Orthorhombic Au2In from first principles

This crystal was derived from Li2In (Cmcm) by replacing Li by Au.

The DFT code relaxed the cell in PBEsol, with the DFT code's soft PAW datasets, plane waves to 420 eV, Gaussian smearing of 0.1 eV. A copy was also relaxed with the hybrid HSE06.

Computing times, on virtual CPUs of a shared AMD EPYC server
Method | k-points | One run
PBEsol | 8×8×7 | 32 s on 1 CPU
r2SCAN | 8×8×7 | 30 s on 1 CPU
HSE06 | 7×7×6 | 45 s on 6 CPUs
HSE12 | 7×7×6 | 40 s on 6 CPUs
One run is the wall time to compute the 6-atom cell from scratch, at fixed geometry with those k-points, plus any analysis of its bands, orbitals and charges, which differs between methods.

The cell's proportions changed by 33% as it relaxed. A machine-learned potential finds that this structure, once disturbed, distorts and gains at least 22 meV per atom. The plasma energy is the unscreened one, from the bands' slopes on the Fermi surface, which was sampled on a fine grid of its own, and not on the k-mesh. It is not the plasmon's energy, which is shifted by transitions between bands. Among metals that have been measured, Drude fits to optical data mostly come within 10% of such values for simple and noble metals. They are up to about 40% lower for transition metals and their compounds, and lower still for strongly correlated ones. The mean over directions is a root mean square. Spin-orbit coupling can matter with Au: in tests on metals with 5d elements, it lowered the plasma energy by 5% typically and 17% at most. The product ρλ of resistivity and mean free path follows from the Fermi surface alone, which was sampled on a fine grid of its own, and not on the k-mesh. It assumes one mean free path λ for all electrons, and gives neither ρ nor λ by itself. The smaller it is, the less resistivity a thin film's or wire's surfaces add. As a guide to real films it is rough: among metals that have been measured, fits to resistivity against thickness match it for some, and are larger for most, at times tenfold. The mean over directions is a harmonic one. Spin-orbit coupling can matter with Au: in tests on W and Pt, it raised ρλ by 10 to 25%. HSE06 tends to make a metal's bands too wide and its moments too large, so a GGA is often nearer to measurement.

The crystal is orthorhombic (Cmcm). Its primitive cell in fractional coordinates:
a, b, c = 4.958, 4.958, 5.397 Å; α, β, γ = 90°, 90°, 120.54°
Au 0.9379 0.0621 0.25
Au 0.0621 0.9379 0.75
Au 0.2703 0.7297 0.25
Au 0.7297 0.2703 0.75
In 0.606 0.394 0.25
In 0.394 0.606 0.75

At 0 K, PBEsol finds it unstable, with imaginary vibration at the zone centre (down to 32i cm⁻¹).

Property | PBEsol | HSE06
Formation energy (eV/atom) | −0.108 | −0.131
Volume per atom (Å³) | 19.04 | 19.60
Drude plasma energy (mean over directions), in eV | 7.75 | n/a
Resistivity times mean free path, ρλ (mean over directions), in 10⁻¹⁶ Ω m² | 9.8 | n/a

It has no band gap in PBEsol. It has none in HSE06 or HSE12 either. The machine-learned potential MACE-MPA-0 disagrees on the volume per atom, giving 21.15 Å³.